Relaxed structures: Y5Rh2Ag

In Y5Rh2Ag, one Ag atom in 4 was replaced by Mg or Cu. All runs used one cell of 32 atoms, in which the atoms and the lattice relaxed.

Y5Rh2Ag (Fmmm), relaxed in r2SCAN:
{"group": "Fmmm", "cell": {"a": 10.82, "b": 10.833, "c": 13.57}, "sites": [["Ag", "8f", 0.25, 0.25, 0.25], ["Rh", "8g", 0.1387, 0, 0.5], ["Rh", "8h", 0, 0.1388, 0], ["Y", "8e", 0.25, 0.25, 0], ["Y", "16m", 0, 0.1614, 0.3629], ["Y", "16n", 0.1613, 0, 0.137]]}

Y5Rh2Ag (Fmmm), relaxed in PBEsol:
{"group": "Fmmm", "cell": {"a": 10.724, "b": 10.735, "c": 13.282}, "sites": [["Ag", "8f", 0.25, 0.25, 0.25], ["Rh", "8g", 0.1377, 0, 0.5], ["Rh", "8h", 0, 0.1377, 0], ["Y", "8e", 0.25, 0.25, 0], ["Y", "16m", 0, 0.1616, 0.3623], ["Y", "16n", 0.1615, 0, 0.1376]]}

Y5Rh2Ag (Fmmm), relaxed in HSE06:
{"group": "Fmmm", "cell": {"a": 10.828, "b": 10.837, "c": 13.676}, "sites": [["Ag", "8f", 0.25, 0.25, 0.25], ["Rh", "8g", 0.14, 0, 0.5], ["Rh", "8h", 0, 0.1401, 0], ["Y", "8e", 0.25, 0.25, 0], ["Y", "16m", 0, 0.1609, 0.3641], ["Y", "16n", 0.1608, 0, 0.1358]]}

Y5Rh2Ag (Fmmm), relaxed in HSE12s:
{"group": "Fmmm", "cell": {"a": 10.832, "b": 10.841, "c": 13.717}, "sites": [["Ag", "8f", 0.25, 0.25, 0.25], ["Rh", "8g", 0.1406, 0, 0.5], ["Rh", "8h", 0, 0.1408, 0], ["Y", "8e", 0.25, 0.25, 0], ["Y", "16m", 0, 0.1606, 0.3646], ["Y", "16n", 0.1606, 0, 0.1353]]}

Mg substituting for Ag in Y5Rh2Ag (Fmmm), 1 in 4, relaxed in r2SCAN:
{"group": "C222", "cell": {"a": 10.875, "b": 13.627, "c": 10.865}, "sites": [["Ag", "2a", 0, 0, 0], ["Ag", "2b", 0, 0.5, 0], ["Ag", "2d", 0, 0, 0.5], ["Mg", "2c", 0, 0.5, 0.5], ["Rh", "4k", 0.25, 0.25, 0.1098], ["Rh", "4k", 0.25, 0.25, 0.3891], ["Rh", "8l", 0.1103, 0.2509, 0.7507], ["Y", "4g", 0, 0.2485, 0], ["Y", "4h", 0, 0.2537, 0.5], ["Y", "8l", 0.0874, 0.1141, 0.2509], ["Y", "8l", 0.0916, 0.3862, 0.244], ["Y", "8l", 0.2432, 0.1146, 0.5901], ["Y", "8l", 0.2498, 0.1133, 0.9112]]}

Mg substituting for Ag in Y5Rh2Ag (Fmmm), 1 in 4, relaxed in PBEsol:
{"group": "C222", "cell": {"a": 10.779, "b": 13.329, "c": 10.774}, "sites": [["Ag", "2a", 0, 0, 0], ["Ag", "2b", 0, 0.5, 0], ["Ag", "2d", 0, 0, 0.5], ["Mg", "2c", 0, 0.5, 0.5], ["Rh", "4k", 0.25, 0.25, 0.1109], ["Rh", "4k", 0.25, 0.25, 0.3883], ["Rh", "8l", 0.1112, 0.2512, 0.7504], ["Y", "4g", 0, 0.2487, 0], ["Y", "4h", 0, 0.2528, 0.5], ["Y", "8l", 0.0873, 0.1135, 0.2506], ["Y", "8l", 0.0915, 0.3867, 0.2438], ["Y", "8l", 0.2431, 0.114, 0.5902], ["Y", "8l", 0.2496, 0.1128, 0.9113]]}

Mg substituting for Ag in Y5Rh2Ag (Fmmm), 1 in 4, relaxed in HSE06:
{"group": "C222", "cell": {"a": 10.876, "b": 13.729, "c": 10.868}, "sites": [["Ag", "2a", 0, 0, 0], ["Ag", "2b", 0, 0.5, 0], ["Ag", "2d", 0, 0, 0.5], ["Mg", "2c", 0, 0.5, 0.5], ["Rh", "4k", 0.25, 0.25, 0.1084], ["Rh", "4k", 0.25, 0.25, 0.3899], ["Rh", "8l", 0.1091, 0.2516, 0.7508], ["Y", "4g", 0, 0.2493, 0], ["Y", "4h", 0, 0.255, 0.5], ["Y", "8l", 0.0872, 0.1158, 0.2513], ["Y", "8l", 0.0929, 0.3856, 0.2445], ["Y", "8l", 0.2429, 0.1157, 0.5902], ["Y", "8l", 0.2493, 0.1145, 0.9104]]}

Cu substituting for Ag in Y5Rh2Ag (Fmmm), 1 in 4, relaxed in r2SCAN:
{"group": "C222", "cell": {"a": 10.804, "b": 13.545, "c": 10.788}, "sites": [["Ag", "2a", 0, 0, 0], ["Ag", "2b", 0, 0.5, 0], ["Ag", "2d", 0, 0, 0.5], ["Cu", "2c", 0, 0.5, 0.5], ["Rh", "4k", 0.25, 0.25, 0.1118], ["Rh", "4k", 0.25, 0.25, 0.388], ["Rh", "8l", 0.1119, 0.2489, 0.7495], ["Y", "4g", 0, 0.2512, 0], ["Y", "4h", 0, 0.2465, 0.5], ["Y", "8l", 0.0859, 0.3879, 0.2539], ["Y", "8l", 0.0898, 0.1121, 0.249], ["Y", "8l", 0.245, 0.3884, 0.5869], ["Y", "8l", 0.2499, 0.3872, 0.9112]]}

Cu substituting for Ag in Y5Rh2Ag (Fmmm), 1 in 4, relaxed in PBEsol:
{"group": "C222", "cell": {"a": 10.709, "b": 13.251, "c": 10.697}, "sites": [["Ag", "2a", 0, 0, 0], ["Ag", "2b", 0, 0.5, 0], ["Ag", "2d", 0, 0, 0.5], ["Cu", "2c", 0, 0.5, 0.5], ["Rh", "4k", 0.25, 0.25, 0.1129], ["Rh", "4k", 0.25, 0.25, 0.3872], ["Rh", "8l", 0.1128, 0.2491, 0.7495], ["Y", "4g", 0, 0.2511, 0], ["Y", "4h", 0, 0.2472, 0.5], ["Y", "8l", 0.0862, 0.3884, 0.2536], ["Y", "8l", 0.0894, 0.1116, 0.2492], ["Y", "8l", 0.2455, 0.3888, 0.5871], ["Y", "8l", 0.2499, 0.3878, 0.9113]]}

Cu substituting for Ag in Y5Rh2Ag (Fmmm), 1 in 4, relaxed in HSE06:
{"group": "C222", "cell": {"a": 10.814, "b": 13.649, "c": 10.805}, "sites": [["Ag", "2a", 0, 0, 0], ["Ag", "2b", 0, 0.5, 0], ["Ag", "2d", 0, 0, 0.5], ["Cu", "2c", 0, 0.5, 0.5], ["Rh", "4k", 0.25, 0.25, 0.1103], ["Rh", "4k", 0.25, 0.25, 0.3899], ["Rh", "8l", 0.1101, 0.2486, 0.7492], ["Y", "4g", 0, 0.2504, 0], ["Y", "4h", 0, 0.2461, 0.5], ["Y", "8l", 0.0864, 0.3861, 0.2532], ["Y", "8l", 0.0911, 0.1131, 0.249], ["Y", "8l", 0.2454, 0.3869, 0.588], ["Y", "8l", 0.2496, 0.3859, 0.9104]]}

Cu substituting for Ag in Y5Rh2Ag (Fmmm), 1 in 4, relaxed in HSE12s:
{"group": "C222", "cell": {"a": 10.821, "b": 13.689, "c": 10.813}, "sites": [["Ag", "2a", 0, 0, 0], ["Ag", "2b", 0, 0.5, 0], ["Ag", "2d", 0, 0, 0.5], ["Cu", "2c", 0, 0.5, 0.5], ["Rh", "4k", 0.25, 0.25, 0.1097], ["Rh", "4k", 0.25, 0.25, 0.3907], ["Rh", "8l", 0.1094, 0.2491, 0.7493], ["Y", "4g", 0, 0.2505, 0], ["Y", "4h", 0, 0.2473, 0.5], ["Y", "8l", 0.0874, 0.3858, 0.2526], ["Y", "8l", 0.0909, 0.1139, 0.2492], ["Y", "8l", 0.2464, 0.3863, 0.5885], ["Y", "8l", 0.2498, 0.3854, 0.9102]]}
